Computed properties of Ti6HfAl (P-6m2)

Ti6HfAl was built from Ti3Al (P63/mmc) by making a 1 + 1 superlattice of Al and Hf (0001) planes.

We optimised the atoms and lattice with plane-wave r2SCAN in VASP, keeping the symmetry. We then ran the hybrid HSE06 (VASP) on the result. For comparison we relaxed it with PBEsol (VASP) and the machine-learned potential PET-OMAD-S.

Computing times, on virtual CPUs of a shared Intel Xeon server
Method | k-points | One run
r2SCAN (VASP) | 8×7×7 | not given
r2SCAN (GPAW) | 8×7×7 | 2 min on 6 CPUs
PBEsol (VASP) | 8×7×7 | not given
SCAN (VASP) | 8×7×7 | not given
HSE06 (VASP) | 8×6×6 | not given
PET-OMAD-S | n/a | under 1 s on 1 CPU
One run is the wall time to compute the 8-atom cell from scratch, at fixed geometry with those k-points, plus any analysis of its bands, orbitals and charges, which differs between methods. HSE06 (VASP) takes its exact exchange from every second k-point along each axis.

HSE06 tends to make a metal's bands too wide and its moments too large, so a GGA is often nearer to measurement. The density of states is a broadened average over interpolated bands, and can be 20% or more from the value at the Fermi level itself.

The crystal is hexagonal (P-6m2). Its primitive cell in POSCAR format:
Ti6HfAl
1.0
0 0 -4.6824
2.9543 -5.1169 0
-2.9543 -5.1169 0
Hf Al Ti
1 1 6
Direct
0.75 0.3333 0.3333
0.25 0.6667 0.6667
0.75 0.8314 0.3372
0.25 0.1652 0.6696
0.25 0.1652 0.1652
0.75 0.8314 0.8314
0.75 0.3372 0.8314
0.25 0.6696 0.1652

At 0 K, PET-OMAD-S finds no imaginary vibration in a supercell of 64 atoms.

Property | r2SCAN | HSE06 | PBEsol | PET-OMAD-S
Formation energy (eV/atom) | −0.075 | n/a | −0.072 | −0.075
Volume per atom (Å³) | 17.70 | n/a | 17.11 | 17.09
Bulk modulus (GPa) | n/a | n/a | n/a | 106
Density of states within 0.4 eV of E_F (states/eV per atom) | 0.98 | 0.59 | 1.12 | n/a

It has no band gap in r2SCAN, and the states at the Fermi level are mainly Ti d. It has none in HSE06 either.